Relaxed structures: Y4AuAsSe2

The Se and Au atoms of Y4AuAsSe2 were arranged in different patterns on the sites that they share. All patterns used one cell of 16 atoms with 6 of these sites, and the atoms and the lattice relaxed.

Y4AuAsSe2 (Cmmm), relaxed in r2SCAN (VASP):
{"group": "Cmmm", "cell": {"a": 8.278, "b": 11.667, "c": 4.068}, "sites": [["As", "2c", 0, 0.5, 0.5], ["Au", "2d", 0, 0, 0.5], ["Se", "4e", 0.25, 0.25, 0], ["Y", "4g", 0.2471, 0.5, 0], ["Y", "4j", 0, 0.2537, 0.5]]}

Y4AuAsSe2 (Cmmm), relaxed in PBEsol (VASP):
{"group": "Cmmm", "cell": {"a": 8.182, "b": 11.512, "c": 4.02}, "sites": [["As", "2d", 0, 0, 0.5], ["Au", "2c", 0, 0.5, 0.5], ["Se", "4e", 0.25, 0.25, 0], ["Y", "4g", 0.245, 0, 0], ["Y", "4j", 0, 0.2451, 0.5]]}

Y4AuAsSe2 (Imma), relaxed in PBEsol (VASP):
{"group": "Imma", "cell": {"a": 8.153, "b": 11.513, "c": 8.156}, "sites": [["As", "4c", 0.25, 0.25, 0.25], ["Au", "4a", 0, 0, 0], ["Se", "4b", 0, 0, 0.5], ["Se", "4d", 0.25, 0.25, 0.75], ["Y", "4e", 0, 0.25, 0.0023], ["Y", "4e", 0, 0.25, 0.492], ["Y", "8g", 0.25, 0.0017, 0.25]]}

Y4AuAsSe2 (P-1), relaxed in PBEsol (VASP):
{"group": "P-1", "cell": {"a": 8.021, "b": 8.112, "c": 8.141, "alpha": 60.78, "beta": 60.54, "gamma": 60.41}, "sites": [["As", "1e", 0.5, 0.5, 0], ["As", "1g", 0, 0.5, 0.5], ["Au", "1b", 0, 0, 0.5], ["Au", "1f", 0.5, 0, 0.5], ["Se", "1a", 0, 0, 0], ["Se", "1c", 0, 0.5, 0], ["Se", "1d", 0.5, 0, 0], ["Se", "1h", 0.5, 0.5, 0.5], ["Y", "2i", 0.2453, 0.2548, 0.7486], ["Y", "2i", 0.2507, 0.2547, 0.2487], ["Y", "2i", 0.2511, 0.7434, 0.2489], ["Y", "2i", 0.2522, 0.7467, 0.7539]]}
